Relaxed structures: GaInO3

Hydrostatic pressure was applied to GaInO3. The atoms and the lattice relaxed at each pressure.

GaInO3 (C2/m), at 2 GPa, relaxed in PBEsol (VASP):
{"group": "C2/m", "cell": {"a": 11.179, "b": 3.137, "c": 6.718, "beta": 103.93}, "sites": [["Ga", "4i", 0.1573, 0.5, 0.3499], ["In", "4i", 0.1281, 0, 0.8355], ["O", "4i", 0.0051, 0.5, 0.7906], ["O", "4i", 0.1596, 0, 0.5281], ["O", "4i", 0.2124, 0, 0.1567]]}

GaInO3 (C2/m), at 4 GPa, relaxed in PBEsol (VASP):
{"group": "C2/m", "cell": {"a": 11.122, "b": 3.123, "c": 6.682, "beta": 103.48}, "sites": [["Ga", "4i", 0.1575, 0.5, 0.3503], ["In", "4i", 0.1275, 0, 0.8371], ["O", "4i", 0.0042, 0.5, 0.7921], ["O", "4i", 0.1589, 0, 0.5286], ["O", "4i", 0.2128, 0, 0.1575]]}

GaInO3 (C2/m), at 6 GPa, relaxed in PBEsol (VASP):
{"group": "C2/m", "cell": {"a": 11.061, "b": 3.111, "c": 6.65, "beta": 102.98}, "sites": [["Ga", "4i", 0.1578, 0.5, 0.351], ["In", "4i", 0.1269, 0, 0.839], ["O", "4i", 0.0033, 0.5, 0.7935], ["O", "4i", 0.1581, 0, 0.5293], ["O", "4i", 0.2134, 0, 0.1583]]}

GaInO3 (C2/m), at 8 GPa, relaxed in PBEsol (VASP):
{"group": "C2/m", "cell": {"a": 10.997, "b": 3.099, "c": 6.62, "beta": 102.43}, "sites": [["Ga", "4i", 0.158, 0.5, 0.3519], ["In", "4i", 0.1263, 0, 0.8412], ["O", "4i", 0.0022, 0.5, 0.7947], ["O", "4i", 0.1573, 0, 0.5302], ["O", "4i", 0.214, 0, 0.1591]]}
